Relaxed structures: PdIn

In PdIn, a fraction x of the Pd atoms was replaced by Pt. Every composition used one cell of 6 atoms with 3 of these sites, and the atoms and the lattice relaxed.

PdIn (R-3m), relaxed in LAK (VASP) (doubtful: the k-mesh, or the interpolation on it, may be too coarse):
{"group": "R-3m", "cell": {"a": 4.732, "c": 5.831}, "sites": [["In", "3b", 0, 0, 0.5], ["Pd", "3a", 0, 0, 0]]}

PdIn (R-3m), relaxed in MS-B86bl (VASP) (doubtful: the k-mesh, or the interpolation on it, may be too coarse):
{"group": "R-3m", "cell": {"a": 4.6, "c": 5.7}, "sites": [["In", "3b", 0, 0, 0.5], ["Pd", "3a", 0, 0, 0]]}

PdIn (R-3m), relaxed in WC (SIESTA) (doubtful: the k-mesh, or the interpolation on it, may be too coarse):
{"group": "R-3m", "cell": {"a": 4.624, "c": 5.686}, "sites": [["In", "3b", 0, 0, 0.5], ["Pd", "3a", 0, 0, 0]]}

Pd2PtIn3 (P-3m1), relaxed in LDA (GPAW) (doubtful: the k-mesh, or the interpolation on it, may be too coarse):
{"group": "P-3m1", "cell": {"a": 4.542, "c": 5.613}, "sites": [["In", "1b", 0, 0, 0.5], ["In", "2d", "1/3", "2/3", 0.1627], ["Pd", "2d", "1/3", "2/3", 0.654], ["Pt", "1a", 0, 0, 0]]}

Pd2PtIn3 (P-3m1), relaxed in LAK (VASP) (doubtful: the k-mesh, or the interpolation on it, may be too coarse):
{"group": "P-3m1", "cell": {"a": 4.722, "c": 5.876}, "sites": [["In", "1b", 0, 0, 0.5], ["In", "2d", "1/3", "2/3", 0.151], ["Pd", "2d", "1/3", "2/3", 0.6344], ["Pt", "1a", 0, 0, 0]]}

Pd2PtIn3 (P-3m1), relaxed in MS-B86bl (VASP) (doubtful: the k-mesh, or the interpolation on it, may be too coarse):
{"group": "P-3m1", "cell": {"a": 4.607, "c": 5.705}, "sites": [["In", "1b", 0, 0, 0.5], ["In", "2d", "1/3", "2/3", 0.1604], ["Pd", "2d", "1/3", "2/3", 0.6512], ["Pt", "1a", 0, 0, 0]]}

Pd2PtIn3 (P-3m1), relaxed in WC (SIESTA) (doubtful: the k-mesh, or the interpolation on it, may be too coarse):
{"group": "P-3m1", "cell": {"a": 4.629, "c": 5.708}, "sites": [["In", "1b", 0, 0, 0.5], ["In", "2d", "1/3", "2/3", 0.1633], ["Pd", "2d", "1/3", "2/3", 0.6556], ["Pt", "1a", 0, 0, 0]]}

PdPt2In3 (P-3m1), relaxed in PBEsol (our DFT code) (doubtful: the k-mesh, or the interpolation on it, may be too coarse):
{"group": "P-3m1", "cell": {"a": 4.599, "c": 5.696}, "sites": [["In", "1b", 0, 0, 0.5], ["In", "2d", "1/3", "2/3", 0.176], ["Pd", "1a", 0, 0, 0], ["Pt", "2d", "1/3", "2/3", 0.6879]]}

PdPt2In3 (P-3m1), relaxed in HSE06 (our DFT code) (doubtful: the k-mesh, or the interpolation on it, may be too coarse):
{"group": "P-3m1", "cell": {"a": 4.635, "c": 5.679}, "sites": [["In", "1b", 0, 0, 0.5], ["In", "2d", "1/3", "2/3", 0.1737], ["Pd", "1a", 0, 0, 0], ["Pt", "2d", "1/3", "2/3", 0.6824]]}

PtIn (R-3m), relaxed in r2SCAN (our DFT code) (doubtful: the k-mesh, or the interpolation on it, may be too coarse):
{"group": "R-3m", "cell": {"a": 4.636, "c": 5.705}, "sites": [["In", "3b", 0, 0, 0.5], ["Pt", "3a", 0, 0, 0]]}

PtIn (R-3m), relaxed in PBEsol (our DFT code) (doubtful: the k-mesh, or the interpolation on it, may be too coarse):
{"group": "R-3m", "cell": {"a": 4.612, "c": 5.681}, "sites": [["In", "3b", 0, 0, 0.5], ["Pt", "3a", 0, 0, 0]]}

PtIn (R-3m), relaxed in LDA (GPAW) (doubtful: the k-mesh, or the interpolation on it, may be too coarse):
{"group": "R-3m", "cell": {"a": 4.565, "c": 5.626}, "sites": [["In", "3b", 0, 0, 0.5], ["Pt", "3a", 0, 0, 0]]}

PtIn (R-3m), relaxed in LAK (VASP) (doubtful: the k-mesh, or the interpolation on it, may be too coarse):
{"group": "R-3m", "cell": {"a": 4.724, "c": 5.803}, "sites": [["In", "3b", 0, 0, 0.5], ["Pt", "3a", 0, 0, 0]]}

PtIn (R-3m), relaxed in MS-B86bl (VASP) (doubtful: the k-mesh, or the interpolation on it, may be too coarse):
{"group": "R-3m", "cell": {"a": 4.621, "c": 5.702}, "sites": [["In", "3b", 0, 0, 0.5], ["Pt", "3a", 0, 0, 0]]}

PtIn (R-3m), relaxed in HSE06 (our DFT code) (doubtful: the k-mesh, or the interpolation on it, may be too coarse):
{"group": "R-3m", "cell": {"a": 4.636, "c": 5.685}, "sites": [["In", "3b", 0, 0, 0.5], ["Pt", "3a", 0, 0, 0]]}
